Relaxed structures: Sr7Ag3

The amount of Li in Sr7Ag3 was varied, by putting it in place of one Ag atom in cells of 40 and 20 atoms. In each cell the atoms and the lattice relaxed.

Sr7Ag3 (P63mc), relaxed in HSE12s:
{"group": "P6_3mc", "cell": {"a": 11.507, "c": 7.386}, "sites": [["Ag", "6c", 0.1888, 0.3776, 0.7823], ["Sr", "2b", "1/3", "2/3", 0.0031], ["Sr", "6c", 0.0834, 0.5417, 0.5099], ["Sr", "6c", 0.125, 0.25, 0.205]]}

Li substituting for Ag in Sr7Ag3 (P63mc), 8.33% Li, relaxed in r2SCAN:
40
Lattice="11.342 0.0206 -0.001 -5.6532 9.8328 0.001 -0.0013 0.0008 14.7489" pbc="T T T"
Sr 5.731 0.833 0.047
Sr 7.833 4.474 0.047
Sr 3.575 4.505 0.163
Sr 0.017 2.424 1.432
Sr 3.598 8.627 1.432
Sr -3.479 8.577 1.502
Ag 3.247 1.804 2.053
Ag 8.121 1.88 2.14
Ag 5.75 6.139 2.053
Sr 5.613 3.328 3.68
Sr -2.159 5.181 3.686
Sr 0.123 9.132 3.686
Sr 2.009 5.409 3.835
Sr 2.054 1.38 5.112
Sr 5.521 7.384 5.112
Sr 9.21 1.251 5.202
Li -2.477 7.999 5.711
Ag -0.093 3.759 5.839
Ag 2.387 8.055 5.839
Sr 5.67 0.829 7.464
Sr 3.583 4.5 7.514
Sr 7.805 4.528 7.464
Sr 0.07 6.528 7.475
Sr 0.029 2.454 8.882
Sr 3.578 8.601 8.882
Sr -3.573 8.632 9.01
Ag 8.151 1.863 9.424
Ag 3.239 1.86 9.522
Ag 5.698 6.118 9.522
Sr 5.708 3.274 11.065
Sr -2.111 5.324 11.143
Sr 0.022 9.019 11.143
Sr 2.169 5.316 11.205
Sr 9.257 1.224 12.476
Sr 2.148 1.239 12.593
Sr 5.69 7.373 12.593
Ag -0.015 3.709 13.142
Ag -2.441 7.978 13.118
Ag 2.469 8.012 13.142
Sr 0.023 6.556 14.723

Li substituting for Ag in Sr7Ag3 (P63mc), 8.33% Li, relaxed in PBEsol:
40
Lattice="11.1468 0.0245 -0.0019 -5.5522 9.6657 0.0019 -0.0024 0.0014 14.3508" pbc="T T T"
Sr 5.626 0.816 0.024
Sr 7.701 4.41 0.024
Sr 3.502 4.438 0.122
Sr 0.016 2.39 1.429
Sr 3.532 8.482 1.429
Sr -3.426 8.438 1.48
Ag 3.189 1.786 1.988
Ag 5.643 6.035 1.988
Ag 7.983 1.851 2.064
Sr 5.526 3.27 3.584
Sr -2.124 5.096 3.57
Sr 0.119 8.981 3.57
Sr 2.003 5.304 3.701
Sr 2.034 1.346 5.013
Sr 5.446 7.256 5.013
Sr 9.061 1.229 5.09
Li -2.422 7.859 5.562
Ag -0.076 3.698 5.67
Ag 2.354 7.907 5.67
Sr 5.582 0.821 7.24
Sr 7.674 4.445 7.24
Sr 3.506 4.436 7.282
Sr 0.067 6.422 7.282
Sr 0.027 2.414 8.679
Sr 3.517 8.46 8.679
Sr -3.504 8.483 8.811
Ag 3.185 1.832 9.244
Ag 8.007 1.837 9.172
Ag 5.601 6.016 9.244
Sr 5.602 3.226 10.772
Sr -2.086 5.227 10.817
Sr 0.025 8.883 10.817
Sr 2.134 5.228 10.871
Sr 9.093 1.21 12.189
Sr 2.11 1.224 12.281
Sr 5.59 7.251 12.281
Ag -2.4 7.846 12.741
Ag -0.011 3.654 12.775
Ag 2.425 7.873 12.775
Sr 0.017 6.451 14.328

Li substituting for Ag in Sr7Ag3 (P63mc), 8.33% Li, relaxed in HSE06:
40
Lattice="11.4579 0.0185 -0.002 -5.7129 9.9321 0.002 -0.0025 0.0015 14.8803" pbc="T T T"
Sr 5.778 0.836 0.035
Sr 7.91 4.529 0.035
Sr 0.022 6.621 0.006
Sr 3.605 4.553 0.121
Sr 0.014 2.457 1.466
Sr -3.525 8.669 1.528
Sr 3.624 8.71 1.466
Ag 3.275 1.839 2.075
Ag 5.79 6.195 2.075
Ag 8.205 1.897 2.15
Sr 5.686 3.351 3.739
Sr -2.168 5.256 3.717
Sr 0.109 9.2 3.717
Sr 2.068 5.44 3.83
Sr 2.093 1.367 5.182
Sr 5.607 7.455 5.182
Sr 9.307 1.26 5.258
Li -2.495 8.074 5.775
Ag -0.066 3.795 5.882
Ag 2.425 8.111 5.882
Sr 5.726 0.841 7.511
Sr 3.6 4.555 7.547
Sr 7.879 4.572 7.511
Sr 0.055 6.602 7.555
Sr 0.02 2.483 8.975
Sr 3.605 8.692 8.975
Sr -3.605 8.715 9.082
Ag 8.224 1.885 9.515
Ag 3.268 1.882 9.594
Ag 5.749 6.179 9.594
Sr 5.756 3.31 11.189
Sr -2.141 5.379 11.224
Sr 0.016 9.116 11.224
Sr 2.183 5.374 11.272
Sr 9.34 1.241 12.616
Sr 2.165 1.251 12.709
Sr 5.744 7.45 12.709
Ag -2.467 8.058 13.243
Ag -0.012 3.752 13.258
Ag 2.489 8.085 13.258

Li substituting for Ag in Sr7Ag3 (P63mc), 8.33% Li, relaxed in HSE12s:
40
Lattice="11.498 0.016 -0.002 -5.7351 9.9656 0.002 -0.0025 0.0014 14.9103" pbc="T T T"
Sr 5.795 0.838 0.032
Sr 7.935 4.544 0.032
Sr 0.021 6.642 0.015
Sr 3.615 4.567 0.113
Sr 0.013 2.465 1.473
Sr -3.542 8.699 1.537
Sr 3.634 8.738 1.473
Ag 3.285 1.849 2.079
Ag 5.804 6.212 2.079
Ag 8.233 1.901 2.152
Sr -2.173 5.277 3.723
Sr 0.106 9.225 3.723
Sr 5.707 3.359 3.756
Sr 2.079 5.454 3.83
Sr 2.101 1.366 5.197
Sr 5.63 7.479 5.197
Sr 9.341 1.261 5.271
Li -2.5 8.098 5.787
Ag -0.063 3.807 5.892
Ag 2.434 8.133 5.892
Sr 5.745 0.843 7.521
Sr 7.905 4.585 7.521
Sr 3.61 4.57 7.555
Sr 0.053 6.624 7.577
Sr 0.018 2.491 8.996
Sr 3.615 8.721 8.996
Sr -3.62 8.745 9.096
Ag 8.25 1.891 9.536
Ag 3.278 1.889 9.61
Ag 5.766 6.198 9.61
Sr 5.774 3.321 11.22
Sr -2.15 5.398 11.243
Sr 0.013 9.145 11.243
Sr 2.188 5.391 11.287
Sr 9.371 1.244 12.648
Sr 2.171 1.253 12.737
Sr 5.763 7.475 12.737
Ag -0.012 3.766 13.283
Ag -2.476 8.084 13.274
Ag 2.496 8.109 13.283

Li substituting for Ag in Sr7Ag3 (P63mc), 16.7% Li, relaxed in r2SCAN:
20
Lattice="0.0029 -0.0017 7.3878 11.3982 0.0267 0.0046 -5.676 9.8845 -0.0046" pbc="T T T"
Sr 5.752 0.837 0.037
Sr 7.873 4.511 0.037
Sr 0.097 6.552 0.078
Sr 3.632 4.51 0.208
Sr 0.043 2.435 1.462
Sr 3.635 8.657 1.462
Sr -3.537 8.65 1.662
Ag 3.287 1.811 2.104
Ag 8.178 1.886 2.098
Ag 5.798 6.159 2.104
Sr 5.675 3.331 3.695
Sr -2.152 5.208 3.67
Sr 0.136 9.171 3.67
Sr 2.054 5.422 3.888
Sr 9.298 1.239 5.144
Sr 2.096 1.397 5.172
Sr 5.561 7.398 5.172
Li -2.472 8.035 5.706
Ag -0.112 3.765 5.826
Ag 2.406 8.126 5.826

Li substituting for Ag in Sr7Ag3 (P63mc), 16.7% Li, relaxed in PBEsol:
20
Lattice="0.0036 -0.0021 7.1951 11.1798 0.0508 0.0057 -5.5459 9.7074 -0.0057" pbc="T T T"
Sr 5.652 0.836 0.014
Sr 7.736 4.445 0.014
Sr 0.099 6.448 0.087
Sr 3.557 4.452 0.172
Sr 0.045 2.4 1.46
Sr 3.578 8.519 1.46
Sr -3.458 8.502 1.629
Ag 3.231 1.788 2.036
Ag 8.027 1.871 2.037
Ag 5.701 6.066 2.036
Sr 5.573 3.288 3.603
Sr -2.118 5.115 3.553
Sr 0.145 9.035 3.553
Sr 2.037 5.329 3.762
Sr 9.128 1.235 5.047
Sr 2.071 1.37 5.069
Sr 5.482 7.28 5.069
Li -2.4 7.891 5.545
Ag -0.096 3.708 5.668
Ag 2.374 7.988 5.668

Li substituting for Ag in Sr7Ag3 (P63mc), 16.7% Li, relaxed in HSE06:
20
Lattice="-0.002 0.0012 7.4192 11.5306 0.0238 -0.003 -5.7447 9.9976 0.003" pbc="T T T"
Sr 5.808 0.852 0.025
Sr 7.952 4.565 0.025
Sr 0.077 6.636 0.09
Sr 3.652 4.573 0.154
Sr 0.031 2.476 1.5
Sr 3.657 8.757 1.5
Sr -3.588 8.752 1.667
Ag 3.309 1.849 2.099
Ag 8.271 1.906 2.096
Ag 5.84 6.231 2.099
Sr 5.748 3.362 3.727
Sr -2.171 5.297 3.692
Sr 0.113 9.253 3.692
Sr 2.104 5.466 3.857
Sr 9.395 1.257 5.195
Sr 2.13 1.385 5.219
Sr 5.652 7.484 5.219
Li -2.504 8.126 5.743
Ag -0.082 3.807 5.838
Ag 2.448 8.189 5.838

Li substituting for Ag in Sr7Ag3 (P63mc), 16.7% Li, relaxed in HSE12s:
20
Lattice="-0.0016 0.0009 7.4359 11.5676 0.0208 -0.0023 -5.7658 10.0282 0.0023" pbc="T T T"
Sr 5.824 0.853 0.022
Sr 7.975 4.579 0.022
Sr 3.659 4.587 0.144
Sr 0.075 6.656 0.097
Sr 0.028 2.483 1.506
Sr 3.665 8.783 1.506
Sr -3.603 8.78 1.669
Ag 3.318 1.858 2.102
Ag 8.295 1.91 2.101
Ag 5.852 6.247 2.102
Sr 5.767 3.37 3.744
Sr -2.177 5.318 3.698
Sr 0.108 9.275 3.698
Sr 2.115 5.478 3.856
Sr 9.425 1.258 5.21
Sr 2.137 1.381 5.235
Sr 5.674 7.508 5.235
Ag -0.079 3.818 5.849
Li -2.509 8.148 5.761
Ag 2.456 8.208 5.849
